Relaxed structures: Ir3Rh3Al2

In Ir3Rh3Al2, a fraction x of the Al atoms was replaced by Ti. Every composition used one cell of 16 atoms with 4 of these sites, and the atoms and the lattice relaxed.

Ir6Rh6TiAl3 (Fmm2), relaxed in PBEsol:
{"group": "Fmm2", "cell": {"a": 7.589, "b": 7.603, "c": 15.267}, "sites": [["Al", "4a", 0, 0, 0.128], ["Al", "4a", 0, 0, 0.6207], ["Al", "4a", 0, 0, 0.8758], ["Ir", "8c", 0, 0.2486, 0.9999], ["Ir", "8c", 0, 0.2487, 0.7503], ["Ir", "8d", 0.2483, 0, 0.7502], ["Rh", "8b", 0.25, 0.25, 0.1248], ["Rh", "8b", 0.25, 0.25, 0.3752], ["Rh", "8d", 0.2486, 0, 0.9999], ["Ti", "4a", 0, 0, 0.3747]]}

Ir6Rh6TiAl3 (Fmm2), relaxed in HSE06:
{"group": "Fmm2", "cell": {"a": 7.59, "b": 7.634, "c": 15.196}, "sites": [["Al", "4a", 0, 0, 0.3705], ["Al", "4a", 0, 0, 0.6245], ["Al", "4a", 0, 0, 0.8802], ["Ir", "8c", 0, 0.2479, 0.7498], ["Ir", "8d", 0.2471, 0, 0.5], ["Ir", "8d", 0.2479, 0, 0.7497], ["Rh", "8b", 0.25, 0.25, 0.1247], ["Rh", "8b", 0.25, 0.25, 0.3752], ["Rh", "8c", 0, 0.2484, 0.5001], ["Ti", "4a", 0, 0, 0.1258]]}

Ir3Rh3TiAl (Fmmm), relaxed in PBEsol:
{"group": "Fmmm", "cell": {"a": 7.597, "b": 7.616, "c": 15.271}, "sites": [["Al", "8i", 0, 0, 0.1296], ["Ir", "8c", 0, 0.25, 0.25], ["Ir", "8g", 0.2473, 0, 0], ["Ir", "8h", 0, 0.2486, 0], ["Rh", "8d", 0.25, 0, 0.25], ["Rh", "16j", 0.25, 0.25, 0.1252], ["Ti", "8i", 0, 0, 0.3781]]}

Ir3Rh3TiAl (Fmmm), relaxed in HSE06:
{"group": "Fmmm", "cell": {"a": 7.619, "b": 7.644, "c": 15.186}, "sites": [["Al", "8i", 0, 0, 0.1308], ["Ir", "8d", 0.25, 0, 0.25], ["Ir", "8g", 0.2468, 0, 0], ["Ir", "8h", 0, 0.2455, 0], ["Rh", "8c", 0, 0.25, 0.25], ["Rh", "16j", 0.25, 0.25, 0.1251], ["Ti", "8i", 0, 0, 0.3801]]}

Ir6Rh6Ti3Al (Fmm2), relaxed in PBEsol:
{"group": "Fmm2", "cell": {"a": 7.618, "b": 7.622, "c": 15.269}, "sites": [["Al", "4a", 0, 0, 0.376], ["Ir", "8c", 0, 0.2492, 0.25], ["Ir", "8d", 0.2494, 0, 0.2498], ["Ir", "8d", 0.2496, 0, 0.5], ["Rh", "8b", 0.25, 0.25, 0.1246], ["Rh", "8b", 0.25, 0.25, 0.3752], ["Rh", "8c", 0, 0.2493, 0.5], ["Ti", "4a", 0, 0, 0.1207], ["Ti", "4a", 0, 0, 0.6288], ["Ti", "4a", 0, 0, 0.8754]]}

Ir6Rh6Ti3Al (Fmm2), relaxed in HSE06:
{"group": "Fmm2", "cell": {"a": 7.628, "b": 7.654, "c": 15.203}, "sites": [["Al", "4a", 0, 0, 0.3761], ["Ir", "8c", 0, 0.2482, 0.2499], ["Ir", "8d", 0.249, 0, 0.2498], ["Ir", "8d", 0.2492, 0, 0.4999], ["Rh", "8b", 0.25, 0.25, 0.1246], ["Rh", "8b", 0.25, 0.25, 0.3751], ["Rh", "8c", 0, 0.2486, 0.4998], ["Ti", "4a", 0, 0, 0.1198], ["Ti", "4a", 0, 0, 0.6307], ["Ti", "4a", 0, 0, 0.8751]]}

Ir3Rh3Ti2 (Pmmm), relaxed in r2SCAN:
{"group": "Pmmm", "cell": {"a": 3.832, "b": 3.843, "c": 7.663}, "sites": [["Ir", "1a", 0, 0, 0], ["Ir", "1c", 0, 0, 0.5], ["Ir", "1f", 0.5, 0.5, 0], ["Rh", "1h", 0.5, 0.5, 0.5], ["Rh", "2r", 0, 0.5, 0.2507], ["Ti", "2s", 0.5, 0, 0.2504]]}

Ir3Rh3Ti2 (Pmmm), relaxed in PBEsol:
{"group": "Pmmm", "cell": {"a": 3.812, "b": 3.818, "c": 7.636}, "sites": [["Ir", "1a", 0, 0, 0], ["Ir", "1c", 0, 0, 0.5], ["Ir", "1f", 0.5, 0.5, 0], ["Rh", "1h", 0.5, 0.5, 0.5], ["Rh", "2r", 0, 0.5, 0.2507], ["Ti", "2s", 0.5, 0, 0.2508]]}

Ir3Rh3Ti2 (Pmmm), relaxed in HSE06:
{"group": "Pmmm", "cell": {"a": 3.816, "b": 3.831, "c": 7.614}, "sites": [["Ir", "1a", 0, 0, 0], ["Ir", "1c", 0, 0, 0.5], ["Ir", "1f", 0.5, 0.5, 0], ["Rh", "1h", 0.5, 0.5, 0.5], ["Rh", "2r", 0, 0.5, 0.2505], ["Ti", "2s", 0.5, 0, 0.2502]]}
